Relaxed structures: LaSc2Ga4

Films of LaSc2Ga4 with (100) faces were cut to different thicknesses. Each has the bulk's composition, and bare surfaces. Indices refer to the conventional cell of the ordered crystal (Immm). The in-plane lattice was held at the bulk's, and all atoms relaxed.

LaSc2Ga4 (Immm), relaxed in PBEsol:
{"group": "Immm", "cell": {"a": 4.064, "b": 4.129, "c": 17.588}, "sites": [["Ga", "4i", 0, 0, 0.4279], ["Ga", "4j", 0, 0.5, 0.1544], ["La", "2a", 0, 0, 0], ["Sc", "4j", 0, 0.5, 0.3134]]}

The (100) surface of LaSc2Ga4 (Immm), 4.1 Å film, relaxed in r2SCAN:
14
Lattice="17.6298 0 0 0 4.2269 0 0 0 15.0321" pbc="T T F"
Ga 1.233 2.113 6.387
Ga 16.397 2.113 6.387
Ga 6.161 0 6.642
Ga 11.468 0 6.642
La 8.815 2.113 6.626
Sc 3.31 0 6.681
Sc 14.32 0 6.681
La 0 0 8.407
Ga 2.654 2.113 8.39
Sc 5.505 2.113 8.351
Sc 12.125 2.113 8.351
Ga 14.976 2.113 8.39
Ga 7.582 0 8.645
Ga 10.048 0 8.645

The (100) surface of LaSc2Ga4 (Immm), 4.1 Å film, relaxed in PBEsol:
14
Lattice="17.588 0 0 0 4.1293 0 0 0 15.0321" pbc="T T F"
Ga 1.247 2.065 6.298
Ga 16.341 2.065 6.298
Ga 6.171 0 6.644
Ga 11.417 0 6.644
Sc 3.354 0 6.667
Sc 14.234 0 6.667
La 8.794 2.065 6.701
La 0 0 8.331
Ga 2.623 2.065 8.388
Sc 5.44 2.065 8.365
Sc 12.148 2.065 8.365
Ga 14.965 2.065 8.388
Ga 7.547 0 8.734
Ga 10.041 0 8.734

The (100) surface of LaSc2Ga4 (Immm), 6.1 Å film, relaxed in r2SCAN:
21
Lattice="17.6298 0 0 0 4.2269 0 0 0 17.0642" pbc="T T F"
Ga 1.251 2.113 6.404
Ga 16.379 2.113 6.404
La 8.815 2.113 6.509
Ga 6.074 0 6.646
Ga 11.555 0 6.646
Sc 3.297 0 6.804
Sc 14.332 0 6.804
La 0 0 8.532
Ga 7.625 0 8.532
Ga 10.005 0 8.532
Ga 2.666 2.113 8.532
Sc 5.541 2.113 8.532
Sc 12.088 2.113 8.532
Ga 14.964 2.113 8.532
Sc 3.297 0 10.26
Sc 14.332 0 10.26
Ga 6.074 0 10.418
Ga 11.555 0 10.418
La 8.815 2.113 10.556
Ga 1.251 2.113 10.66
Ga 16.379 2.113 10.66

The (100) surface of LaSc2Ga4 (Immm), 6.1 Å film, relaxed in PBEsol:
21
Lattice="17.588 0 0 0 4.1293 0 0 0 17.0642" pbc="T T F"
Ga 1.25 2.065 6.404
Ga 16.338 2.065 6.404
La 8.794 2.065 6.512
Ga 6.075 0 6.615
Ga 11.513 0 6.615
Sc 3.304 0 6.809
Sc 14.284 0 6.809
La 0 0 8.532
Ga 7.604 0 8.532
Ga 9.984 0 8.532
Ga 2.658 2.065 8.532
Sc 5.514 2.065 8.532
Sc 12.074 2.065 8.532
Ga 14.93 2.065 8.532
Sc 3.304 0 10.255
Sc 14.284 0 10.255
Ga 6.075 0 10.449
Ga 11.513 0 10.449
La 8.794 2.065 10.552
Ga 1.25 2.065 10.66
Ga 16.338 2.065 10.66

The (100) surface of LaSc2Ga4 (Immm), 8.1 Å film, relaxed in r2SCAN:
28
Lattice="17.6298 0 0 0 4.2269 0 0 0 19.0964" pbc="T T F"
Ga 1.29 2.113 6.248
Ga 16.34 2.113 6.248
La 8.815 2.113 6.605
Sc 3.334 0 6.74
Ga 6.104 0 6.734
Ga 11.526 0 6.734
Sc 14.296 0 6.74
La 0 0 8.309
Ga 2.674 2.113 8.467
Ga 14.956 2.113 8.467
Ga 7.61 0 8.636
Ga 10.02 0 8.636
Sc 5.551 2.113 8.719
Sc 12.079 2.113 8.719
Sc 3.264 0 10.377
Sc 14.366 0 10.377
Ga 1.205 2.113 10.46
Ga 16.425 2.113 10.46
Ga 6.141 0 10.629
Ga 11.489 0 10.629
La 8.815 2.113 10.788
Ga 2.711 2.113 12.362
Sc 5.481 2.113 12.356
Sc 12.149 2.113 12.356
Ga 14.919 2.113 12.362
La 0 0 12.491
Ga 7.525 0 12.848
Ga 10.105 0 12.848

The (100) surface of LaSc2Ga4 (Immm), 8.1 Å film, relaxed in PBEsol:
28
Lattice="17.588 0 0 0 4.1293 0 0 0 19.0964" pbc="T T F"
Ga 1.287 2.065 6.255
Ga 16.301 2.065 6.255
La 8.794 2.065 6.6
Ga 6.082 0 6.708
Ga 11.506 0 6.708
Sc 3.327 0 6.751
Sc 14.261 0 6.751
La 0 0 8.335
Ga 2.655 2.065 8.478
Ga 14.933 2.065 8.478
Ga 7.593 0 8.625
Ga 9.995 0 8.625
Sc 5.517 2.065 8.721
Sc 12.071 2.065 8.721
Sc 3.277 0 10.376
Sc 14.311 0 10.376
Ga 1.201 2.065 10.471
Ga 16.387 2.065 10.471
Ga 6.139 0 10.618
Ga 11.449 0 10.618
La 8.794 2.065 10.762
Sc 5.467 2.065 12.346
Sc 12.121 2.065 12.346
Ga 2.712 2.065 12.388
Ga 14.876 2.065 12.388
La 0 0 12.496
Ga 7.507 0 12.842
Ga 10.081 0 12.842

The (100) surface of LaSc2Ga4 (Immm), 10.2 Å film, relaxed in r2SCAN:
35
Lattice="17.6298 0 0 0 4.2269 0 0 0 21.1285" pbc="T T F"
Ga 1.272 2.113 6.407
La 8.815 2.113 6.429
Ga 16.358 2.113 6.407
Ga 6.1 0 6.574
Ga 11.53 0 6.574
Sc 3.321 0 6.772
Sc 14.309 0 6.772
La 0 0 8.479
Ga 7.59 0 8.5
Ga 10.04 0 8.5
Ga 2.714 2.113 8.571
Sc 5.559 2.113 8.624
Sc 12.071 2.113 8.624
Ga 14.916 2.113 8.571
Sc 3.256 0 10.564
Ga 6.137 0 10.564
Ga 11.493 0 10.564
Sc 14.374 0 10.564
Ga 1.238 2.113 10.564
La 8.815 2.113 10.564
Ga 16.391 2.113 10.564
Sc 5.559 2.113 12.505
Sc 12.071 2.113 12.505
La 0 0 12.65
Ga 7.59 0 12.629
Ga 10.04 0 12.629
Ga 2.714 2.113 12.557
Ga 14.916 2.113 12.557
Sc 3.321 0 14.357
Sc 14.309 0 14.357
Ga 6.1 0 14.554
Ga 11.53 0 14.554
Ga 1.272 2.113 14.721
La 8.815 2.113 14.699
Ga 16.358 2.113 14.721

The (100) surface of LaSc2Ga4 (Immm), 10.2 Å film, relaxed in PBEsol:
35
Lattice="17.588 0 0 0 4.1293 0 0 0 21.1285" pbc="T T F"
Ga 1.275 2.065 6.404
Ga 16.313 2.065 6.404
La 8.794 2.065 6.455
Ga 6.088 0 6.571
Ga 11.5 0 6.571
Sc 3.323 0 6.792
Sc 14.265 0 6.792
La 0 0 8.479
Ga 7.574 0 8.513
Ga 10.014 0 8.513
Ga 2.703 2.065 8.585
Sc 5.523 2.065 8.63
Sc 12.065 2.065 8.63
Ga 14.885 2.065 8.585
Sc 3.253 0 10.564
Ga 6.122 0 10.564
Ga 11.466 0 10.564
Sc 14.335 0 10.564
Ga 1.224 2.065 10.564
La 8.794 2.065 10.564
Ga 16.365 2.065 10.564
Ga 2.703 2.065 12.543
Sc 5.523 2.065 12.498
Sc 12.065 2.065 12.498
Ga 14.885 2.065 12.543
La 0 0 12.65
Ga 7.574 0 12.615
Ga 10.014 0 12.615
Sc 3.323 0 14.337
Sc 14.265 0 14.337
Ga 6.088 0 14.558
Ga 11.5 0 14.558
Ga 1.275 2.065 14.724
La 8.794 2.065 14.673
Ga 16.313 2.065 14.724
